Relaxed structures: TaCu

A uniaxial stress strained TaCu along [100]. Positive strain is tensile. The atoms and the rest of the lattice relaxed, so that the only stress is the imposed one.

TaCu (C2/m), -0.5% uniaxial strain along [100], relaxed in PBEsol (GPAW):
{"group": "C2/m", "cell": {"a": 12.417, "b": 4.154, "c": 6.664, "beta": 119.49}, "sites": [["Cu", "2a", 0, 0, 0], ["Cu", "4i", 0.1131, 0, 0.7965], ["Cu", "4i", 0.2262, 0.5, 0.7909], ["Ta", "2d", 0, 0.5, 0.5], ["Ta", "4i", 0.1346, 0.5, 0.0879], ["Ta", "4i", 0.1536, 0, 0.4475]]}

TaCu (C2/m), -1% uniaxial strain along [100], relaxed in PBEsol (GPAW):
{"group": "C2/m", "cell": {"a": 12.355, "b": 4.164, "c": 6.668, "beta": 119.35}, "sites": [["Cu", "2a", 0, 0, 0], ["Cu", "4i", 0.113, 0, 0.7964], ["Cu", "4i", 0.2265, 0.5, 0.7919], ["Ta", "2d", 0, 0.5, 0.5], ["Ta", "4i", 0.1347, 0.5, 0.0893], ["Ta", "4i", 0.1536, 0, 0.4478]]}

TaCu (C2/m), -1.5% uniaxial strain along [100], relaxed in PBEsol (GPAW) (doubtful):
{"group": "C2/m", "cell": {"a": 12.292, "b": 4.175, "c": 6.676, "beta": 119.27}, "sites": [["Cu", "2a", 0, 0, 0], ["Cu", "4i", 0.113, 0, 0.7964], ["Cu", "4i", 0.2269, 0.5, 0.7921], ["Ta", "2d", 0, 0.5, 0.5], ["Ta", "4i", 0.1347, 0.5, 0.0891], ["Ta", "4i", 0.1537, 0, 0.4483]]}

TaCu (C2/m), -1.5% uniaxial strain along [100], other dimensions held, relaxed in PBEsol (GPAW):
{"group": "C2/m", "cell": {"a": 12.292, "b": 4.142, "c": 6.637, "beta": 119.23}, "sites": [["Cu", "2a", 0, 0, 0], ["Cu", "4i", 0.1132, 0, 0.7969], ["Cu", "4i", 0.2265, 0.5, 0.7916], ["Ta", "2d", 0, 0.5, 0.5], ["Ta", "4i", 0.1347, 0.5, 0.0888], ["Ta", "4i", 0.1533, 0, 0.4476]]}
